Relaxed structures: LaCuO2

In LaCuO2, one Cu atom in 8 was replaced by Se, In or Bi. All runs used one cell of 32 atoms, in which the atoms and the lattice relaxed.

Se substituting for Cu in LaCuO2 (R-3m), 1 in 8, spin-polarized, relaxed in r2SCAN:
{"group": "R-3m", "cell": {"a": 7.72, "c": 33.996}, "sites": [["Cu", "3a", 0, 0, 0], ["Cu", "9d", 0, 0.5, 0.5], ["Cu", "9e", 0, 0.5, 0], ["La", "6c", 0, 0, 0.2494], ["La", "18h", 0.0021, 0.501, 0.7491], ["O", "6c", 0, 0, 0.0526], ["O", "6c", 0, 0, 0.4403], ["O", "18h", 0.0031, 0.5016, 0.553], ["O", "18h", 0.0057, 0.5028, 0.9472], ["Se", "3b", 0, 0, 0.5]]}

Se substituting for Cu in LaCuO2 (R-3m), 1 in 8, spin-polarized, relaxed in PBEsol:
{"group": "R-3m", "cell": {"a": 7.664, "c": 33.707}, "sites": [["Cu", "3b", 0, 0, 0.5], ["Cu", "9d", 0, 0.5, 0.5], ["Cu", "9e", 0, 0.5, 0], ["La", "6c", 0, 0, 0.2508], ["La", "18h", 0.0022, 0.5011, 0.2491], ["O", "6c", 0, 0, 0.0599], ["O", "6c", 0, 0, 0.4472], ["O", "18h", 0.003, 0.5015, 0.0533], ["O", "18h", 0.0055, 0.5028, 0.447], ["Se", "3a", 0, 0, 0]]}

In substituting for Cu in LaCuO2 (R-3m), 1 in 8, relaxed in r2SCAN:
32
Lattice="3.8496 6.6677 0 -3.8562 6.6715 -0.0007 0.0033 -4.447 11.3488" pbc="T T T"
La 0.016 0.006 0.064
La 1.925 3.313 0.064
O -1.898 5.56 0.986
O 0.008 8.861 0.986
O 0.068 2.181 1.052
O 1.89 5.574 1.093
Cu -1.792 5.408 2.81
Cu 0.192 8.845 2.81
In -0.952 2.769 2.879
Cu 1.836 5.605 2.892
O -1.867 5.544 4.64
O 0.038 8.842 4.64
O 0.005 2.217 4.708
O 1.875 5.582 4.694
La -1.919 7.773 5.583
La 0.01 11.104 5.593
La -1.929 1.092 5.839
La 0.012 4.454 5.839
O 0.042 -0.05 6.695
O 1.986 3.318 6.695
O -1.97 3.357 6.738
O -0.038 6.687 6.766
Cu 0.064 -0.049 8.493
Cu 1.996 3.298 8.493
Cu -1.975 3.36 8.535
Cu -0.061 6.7 8.556
O 0.038 -0.027 10.29
O -1.941 3.34 10.325
O 1.964 3.31 10.29
O -0.031 6.683 10.345
La 1.912 5.561 11.208
La 0.007 2.216 11.308

In substituting for Cu in LaCuO2 (R-3m), 1 in 8, relaxed in PBEsol:
32
Lattice="3.8194 6.6154 0 -3.8321 6.6227 -0.0012 0.006 -4.4138 11.2703" pbc="T T T"
La 0.009 0.007 0.045
La 1.906 3.292 0.045
O 0.06 2.168 1.013
O -1.903 5.523 0.98
O -0.008 8.806 0.98
O 1.876 5.53 1.075
Cu -1.776 5.341 2.794
Cu 0.213 8.787 2.794
In -0.943 2.747 2.859
Cu 1.81 5.568 2.868
O -1.858 5.498 4.616
O 0.036 8.779 4.616
O 0.015 2.194 4.69
O 1.869 5.534 4.664
La -1.904 7.712 5.562
La 0.008 11.018 5.566
La -1.91 1.084 5.786
La 0.014 4.416 5.786
O 0.044 -0.048 6.646
O 1.971 3.29 6.646
O -1.949 3.328 6.682
O -0.032 6.631 6.706
Cu 0.053 -0.038 8.438
Cu 1.966 3.276 8.438
Cu -1.948 3.327 8.473
Cu -0.052 6.643 8.49
O 0.027 -0.013 10.229
O 1.932 3.286 10.229
O -1.923 3.313 10.257
O -0.034 6.632 10.273
La 1.894 5.519 11.144
La 0 2.202 11.247

Bi substituting for Cu in LaCuO2 (R-3m), 1 in 8, spin-polarized, relaxed in r2SCAN:
{"group": "R-3m", "cell": {"a": 7.698, "c": 34.604}, "sites": [["Bi", "3a", 0, 0, 0], ["Cu", "3b", 0, 0, 0.5], ["Cu", "9d", 0, 0.5, 0.5], ["Cu", "9e", 0, 0.5, 0], ["La", "6c", 0, 0, 0.2527], ["La", "18h", 0.0029, 0.5015, 0.2464], ["O", "6c", 0, 0, 0.0652], ["O", "6c", 0, 0, 0.4487], ["O", "18h", 0.008, 0.504, 0.0527], ["O", "18h", 0.0141, 0.5071, 0.448]]}

Bi substituting for Cu in LaCuO2 (R-3m), 1 in 8, spin-polarized, relaxed in PBEsol:
{"group": "R-3m", "cell": {"a": 7.637, "c": 34.304}, "sites": [["Bi", "3b", 0, 0, 0.5], ["Cu", "3a", 0, 0, 0], ["Cu", "9d", 0, 0.5, 0.5], ["Cu", "9e", 0, 0.5, 0], ["La", "6c", 0, 0, 0.2475], ["La", "18h", 0.003, 0.5015, 0.7466], ["O", "6c", 0, 0, 0.0516], ["O", "6c", 0, 0, 0.4344], ["O", "18h", 0.0081, 0.5041, 0.5529], ["O", "18h", 0.014, 0.507, 0.9478]]}
